Computed properties of Ni4S5F3 (Imm2)

The starting structure is that of Fe4O5F3 (Imm2), with Fe replaced by Ni and O replaced by S.

We optimised the atoms and lattice with plane-wave PBE in Quantum ESPRESSO, keeping the symmetry.

Computing times, on virtual CPUs of a shared server
Method | k-points | One run
PBE (Quantum ESPRESSO) | 6×6×6 | 4.8 min on 16 CPUs
r2SCAN (Quantum ESPRESSO) | 6×6×6 | 29 min on 16 CPUs
One run is the wall time to compute the 12-atom cell from scratch, at fixed geometry with those k-points, plus any analysis of its bands, orbitals and charges, which differs between methods.

A machine-learned potential finds that this structure, once disturbed, distorts and gains at least 94 meV per atom. The density of states is a broadened average over interpolated bands, and can be 20% or more from the value at the Fermi level itself. The formation energy's elemental references include the S8 molecule. Bulk Ni4S5F3 was computed with parallel spins. At its relaxed geometry under PBE, one antiparallel start ends about 50 meV per magnetic atom higher, and no other order was tried.

Orthorhombic, Imm2 (No. 44), with a = 6.473 Å, b = 7.283 Å, c = 8.762 Å
F 2a (0, 0, 0.350), 2b (1/2, 0, 0.070), 2a (0, 0, 0.046)
S 2b (0, 1/2, 0.109), 8e (0.251, 0.306, 0.239)
Ni 2a (0, 0, 0.725), 2b (0, 1/2, 0.344), 4c (0.229, 0, 0.200)

Method | Formation energy (eV/atom) | Spin moment per atom (μB) | Volume per atom (Å³) | Density of states within 0.4 eV of E_F (states/eV per atom)
PBE | −0.521 | 0.25 | 17.21 | 0.43

It has no band gap in PBE, and the states at the Fermi level are mainly Ni d. Local-orbital LDA in the program SIESTA has no result, as its relaxation didn't settle in 14 steps. The machine-learned potential CHGNet 0.3.0 has no result, as it relaxes the parent to another structure.